Crystal record: Y2ScAlN4 (R-3m)

This crystal was derived from Y2ScInN4 (R-3m; itself made from Y3ScN4 by substitution) by replacing In by Al.

How was it computed?
The geometry is from PBE (420 eV cutoff) under symmetry constraints. Single-point runs followed with the hybrid HSE06+D3(BJ)-ATM. Values from the machine-learned potential MACE-MPA-0 follow a separate relaxation.

Computing times, on virtual CPUs of a shared Intel Xeon (Granite Rapids) server
Method | k-points | One run
PBE | 8×8×8 | 27 s on 1 CPU
HSE06+D3(BJ)-ATM | 5×5×5 | 2.5 min on 1 CPU
MACE-MPA-0 | n/a | under 1 s on 1 CPU
One run is the wall time to compute the 8-atom cell from scratch, at fixed geometry with those k-points, plus any analysis of its bands, orbitals and charges, which differs between methods.

The HSE06+D3(BJ)-ATM k-mesh misses a band edge, which was reached by a step of 0.27 eV along the PBE bands.

Where are the atoms?
The crystal is trigonal, R-3m (No. 166, hexagonal axes), with a = 3.282 Å, c = 31.769 Å. Its sites are N 6c (0, 0, 0.3739), 6c (0, 0, 0.1315); Sc 3a (0, 0, 0); Y 6c (0, 0, 0.2470); Al 3b (0, 0, 1/2). Y has 6 N at 2.38 to 2.39 Å; Sc has 6 N at 2.29 Å; Al has 6 N at 2.20 Å.

What does the calculation predict?
Property | Method and value
Band gap (eV) | PBE gives 0.32, HSE06+D3(BJ)-ATM gives 1.28
Formation energy (eV/atom) | PBE gives −1.468, MACE-MPA-0 gives −1.539
Volume per atom (Å³) | PBE gives 12.35, MACE-MPA-0 gives 12.31
Mean static permittivity | PBE gives 52.9
Bulk modulus (GPa) | PBE gives 180, MACE-MPA-0 gives 186
Harmonic-mean electron mass (m_e) | PBE gives 0.263
Harmonic-mean hole mass (m_e) | PBE gives 0.41
Mean electronic permittivity | PBE gives 9.86
Shear modulus (GPa) | PBE gives 103, MACE-MPA-0 gives 112

In PBE the gap is indirect; the valence edge is mainly N p; the conduction edge is mainly Y d and Sc d.

What is known of its stability?
At 0 K, PBE finds no imaginary vibration at the zone centre.